Relaxed structures: InGaAl4N6

In InGaAl4N6, a fraction x of the Al atoms was replaced by Sc. Every composition used one cell of 12 atoms with 4 of these sites, and the atoms and the lattice relaxed.

InGaSc2Al2N6 (Cm), relaxed in PBEsol (VASP):
{"group": "Cm", "cell": {"a": 12.122, "b": 3.304, "c": 7.784, "beta": 103.96}, "sites": [["Al", "2a", 0.0598, 0, 0.612], ["Al", "2a", 0.216, 0.5, 0.9434], ["Ga", "2a", 0.1119, 0, 0.2162], ["In", "2a", 0.2744, 0.5, 0.5599], ["N", "2a", 0.023, 0.5, 0.1539], ["N", "2a", 0.0798, 0.5, 0.7525], ["N", "2a", 0.168, 0, 0.4714], ["N", "2a", 0.2309, 0, 0.0815], ["N", "2a", 0.3425, 0.5, 0.8386], ["N", "2a", 0.418, 0.5, 0.4428], ["Sc", "2a", 0.3901, 0, 0.2796], ["Sc", "2a", 0.4455, 0, 0.8881]]}

InGaSc3AlN6 (Cm), relaxed in PBEsol (VASP):
{"group": "Cm", "cell": {"a": 12.024, "b": 3.389, "c": 7.968, "beta": 102.66}, "sites": [["Al", "2a", 0.217, 0.5, 0.9464], ["Ga", "2a", 0.1137, 0, 0.2132], ["In", "2a", 0.2751, 0.5, 0.5594], ["N", "2a", 0.0255, 0.5, 0.1574], ["N", "2a", 0.0784, 0.5, 0.7744], ["N", "2a", 0.1758, 0, 0.4608], ["N", "2a", 0.2349, 0, 0.0762], ["N", "2a", 0.3423, 0.5, 0.8318], ["N", "2a", 0.4115, 0.5, 0.4267], ["Sc", "2a", 0.0577, 0, 0.6169], ["Sc", "2a", 0.3865, 0, 0.2777], ["Sc", "2a", 0.4417, 0, 0.8992]]}

InGaSc4N6 (Cm), relaxed in PBEsol (VASP):
{"group": "Cm", "cell": {"a": 11.138, "b": 3.61, "c": 7.818, "beta": 91.11}, "sites": [["Ga", "2a", 0.083, 0, 0.2509], ["In", "2a", 0.2536, 0.5, 0.5755], ["N", "2a", 0.0437, 0.5, 0.1409], ["N", "2a", 0.0863, 0.5, 0.7498], ["N", "2a", 0.1953, 0, 0.4472], ["N", "2a", 0.2695, 0, 0.067], ["N", "2a", 0.3722, 0.5, 0.7968], ["N", "2a", 0.4285, 0.5, 0.402], ["Sc", "2a", 0.0322, 0, 0.6301], ["Sc", "2a", 0.2023, 0.5, 0.9719], ["Sc", "2a", 0.3669, 0, 0.2958], ["Sc", "2a", 0.4265, 0, 0.9121]]}
